Relaxed structures: GaAs

In strained GaAs, one Ga atom in 16 was replaced by Si, Fe or Er. All runs used one cell of 32 atoms, in which the atoms and the lattice normal to the strained plane relaxed.

GaAs (I-4m2), under +3% of biaxial strain in the (001) plane, relaxed in PBEsol (doubtful):
{"group": "I-4m2", "cell": {"a": 4.127, "c": 5.497}, "sites": [["As", "2d", 0, 0.5, 0.75], ["Ga", "2a", 0, 0, 0]]}

Si substituting for Ga in GaAs (I-4m2), under +3% of biaxial strain in the (001) plane, 1 in 16, relaxed in PBEsol:
{"group": "I-42m", "cell": {"a": 11.673, "c": 10.962}, "sites": [["As", "8i", 0.1222, 0.1222, 0.1222], ["As", "8i", 0.1257, 0.1257, 0.6239], ["As", "16j", 0.1241, 0.3738, 0.3739], ["Ga", "2b", 0, 0, 0.5], ["Ga", "4c", 0, 0.5, 0], ["Ga", "8i", 0.2498, 0.2498, 0.9976], ["Ga", "16j", 0.0028, 0.2494, 0.7505], ["Si", "2a", 0, 0, 0]]}

Fe substituting for Ga in GaAs (I-4m2), under +3% of biaxial strain in the (001) plane, 1 in 16, spin-polarized, relaxed in PBEsol (doubtful):
{"group": "I-42m", "cell": {"a": 11.673, "c": 10.917}, "sites": [["As", "8i", 0.1217, 0.1217, 0.1191], ["As", "8i", 0.1245, 0.1245, 0.626], ["As", "16j", 0.1253, 0.3747, 0.8749], ["Fe", "2a", 0, 0, 0], ["Ga", "2b", 0, 0, 0.5], ["Ga", "4c", 0, 0.5, 0], ["Ga", "8i", 0.2499, 0.2499, 0.0017], ["Ga", "16j", 0.0009, 0.2489, 0.2483]]}

Er substituting for Ga in GaAs (I-4m2), under +3% of biaxial strain in the (001) plane, 1 in 16, spin-polarized, relaxed in PBEsol:
{"group": "I-42m", "cell": {"a": 11.673, "c": 11.153}, "sites": [["As", "8i", 0.122, 0.122, 0.627], ["As", "8i", 0.1382, 0.1382, 0.1355], ["As", "16j", 0.1233, 0.3747, 0.8774], ["Er", "2a", 0, 0, 0], ["Ga", "2b", 0, 0, 0.5], ["Ga", "4c", 0, 0.5, 0], ["Ga", "8i", 0.2448, 0.2448, 0.5018], ["Ga", "16j", 0.0018, 0.2535, 0.2526]]}
